Computed properties of Ba4SnGeO8 (Pm)

Ba4SnGeO8 was derived from Sr2GeO4 (Ama2) by replacing Sr by Ba, then replacing 50% of the Ge by Sn in an ordered pattern.

Method
We optimised the atoms and lattice with plane-wave HSE06 in VASP, keeping the symmetry. For comparison we relaxed it with r2SCAN (VASP) and the machine-learned potential SevenNet-0.

Computing times, on virtual CPUs of a shared AMD EPYC server
Method | k-points | One run
HSE06 (VASP) | 2×3×3 | 13 min on 16 CPUs
r2SCAN (VASP) | 3×5×5 | 4.4 min on 6 CPUs
SevenNet-0 | n/a | under 1 s on 1 CPU
One run is the wall time to compute the 14-atom cell from scratch, at fixed geometry with those k-points, plus any analysis of its bands, orbitals and charges, which differs between methods. Semilocal runs correct the energies, forces and stresses of HSE06 (VASP) for a coarse k-mesh, and a single run's time leaves them out.

The HSE06 k-mesh is coarse, which can put its gap about 0.05 eV off.

Properties
Property | HSE06 | r2SCAN | SevenNet-0
Band gap (eV) | 4.40 | 3.32 | n/a
Formation energy (eV/atom) | −2.430 | −2.580 | −2.372
Volume per atom (Å³) | 18.72 | 18.66 | 19.49
Harmonic-mean electron mass (m_e) | n/a | 0.475 | n/a
Harmonic-mean hole mass (m_e) | n/a | 1.23 | n/a

In HSE06 the gap is direct; the valence edge is mainly O p; the conduction edge is mainly O p, O s and Sn s.

Stability
At 0 K, SevenNet-0 finds it unstable, with imaginary vibration at the zone centre (down to 35i cm⁻¹). Its HSE06 energy of mixing from Ba2GeO4 and Ba2SnO4 in the Ama2 structure is +6 meV/atom.

Structure
Monoclinic, Pm (No. 6), with a = 5.896 Å, b = 8.296 Å, c = 6.019 Å, β = 117.1°
O 1b (0.010, 1/2, 0.746), 1a (0.766, 0, 0.064), 1b (0.202, 1/2, 0.325), 1a (0.368, 0, 0.221), 2c (0.507, 0.313, 0.867), 2c (0.855, 0.170, 0.507)
Sn 1b (0.309, 1/2, 0.684)
Ge 1a (0.702, 0, 0.323)
Ba 2c (0.997, 0.244, 0.989), 1b (0.657, 1/2, 0.314), 1a (0.339, 0, 0.668)